Computed properties of Ga6AlN2Sb5 (Cm)

This crystal was modelled from Ga6AlN2P5 (Cm; itself made from GaP by substitution) by replacing P by Sb.

VASP relaxed the cell in r2SCAN, with PBE PAW potentials (N, Al, Ga_d, Sb), a 520 eV cutoff, Gaussian smearing of 0.1 eV. A copy was also relaxed with PBEsol (Quantum ESPRESSO) and the machine-learned potential PET-OMat-S.

Computing times, on virtual CPUs of a shared Intel Xeon server
Method | k-points | One run
r2SCAN (VASP) | 8×8×3 | not given
PBEsol (Quantum ESPRESSO) | 8×8×3 | 12 min on 16 CPUs
TASK (VASP) | 8×8×3 | not given
HSE06 (VASP) | 5×5×2 | not given
PET-OMat-S | n/a | under 1 s on 1 CPU
One run is the wall time to compute the 14-atom cell from scratch, at fixed geometry with those k-points, plus any analysis of its bands, orbitals and charges, which differs between methods.

A machine-learned potential finds that this structure, once disturbed, distorts and gains at least 44 meV per atom. The density of states is a broadened average over interpolated bands, and can be 20% or more from the value at the Fermi level itself.

The crystal is monoclinic (Cm). Its primitive cell in fractional coordinates:
a, b, c = 6.852, 6.852, 12.036 Å; α, β, γ = 94.6°, 94.6°, 34.6°
N 0.2383 0.2383 0.7668
N 0.5353 0.5353 0.8707
Al 0.1625 0.1625 0.6287
Sb 0.396 0.396 0.3214
Sb 0.6749 0.6749 0.4887
Sb 0.9593 0.9593 0.6437
Sb 0.8276 0.8276 0.9974
Sb 0.1091 0.1091 0.1522
Ga 0.0185 0.0185 0.9406
Ga 0.3019 0.3019 0.1236
Ga 0.585 0.585 0.2825
Ga 0.8635 0.8635 0.4452
Ga 0.3965 0.3965 0.7557
Ga 0.6815 0.6815 0.8329

Formation energy (eV/atom): r2SCAN gives −0.051, PBEsol gives 0.011, PET-OMat-S gives 0.020
Volume per atom (Å³): r2SCAN gives 22.84, PBEsol gives 22.43, PET-OMat-S gives 23.55
Density of states within 0.4 eV of E_F (states/eV per atom): r2SCAN gives 0.09, PBEsol gives 0.12

It has no band gap in r2SCAN.

At 0 K, PET-OMat-S finds it unstable, with imaginary vibration at the zone centre (down to 93i cm⁻¹).